Relaxed structures: AuAg4In3

In AuAg4In3, one In atom in 12 (next to 12 In) was replaced by Mg or Cd. All runs used one cell of 32 atoms, in which the atoms and the lattice relaxed.

Mg substituting for In (next to 12 In) in AuAg4In3 (P-6m2), 1 in 12, relaxed in PBEsol:
{"group": "P-6m2", "cell": {"a": 6.058, "c": 19.539}, "sites": [["Ag", "2h", "1/3", "2/3", 0.2717], ["Ag", "2i", "2/3", "1/3", 0.3855], ["Ag", "6n", 0.1671, 0.3341, 0.3857], ["Ag", "6n", 0.3317, 0.1659, 0.2725], ["Au", "1b", 0, 0, 0.5], ["Au", "3k", 0.5002, 0.0003, 0.5], ["In", "2i", "2/3", "1/3", 0.1512], ["In", "3j", 0.5009, 0.0019, 0], ["In", "6n", 0.1665, 0.333, 0.1479], ["Mg", "1a", 0, 0, 0]]}

Cd substituting for In (next to 12 In) in AuAg4In3 (P-6m2), 1 in 12, relaxed in PBEsol:
{"group": "P-6m2", "cell": {"a": 6.061, "c": 19.617}, "sites": [["Ag", "2h", "1/3", "2/3", 0.2732], ["Ag", "2i", "2/3", "1/3", 0.3864], ["Ag", "6n", 0.1667, 0.3334, 0.3861], ["Ag", "6n", 0.3339, 0.1669, 0.2734], ["Au", "1b", 0, 0, 0.5], ["Au", "3k", 0.0006, 0.5003, 0.5], ["Cd", "1a", 0, 0, 0], ["In", "2i", "2/3", "1/3", 0.1503], ["In", "3j", 0.5004, 0.0007, 0], ["In", "6n", 0.1668, 0.3337, 0.1499]]}
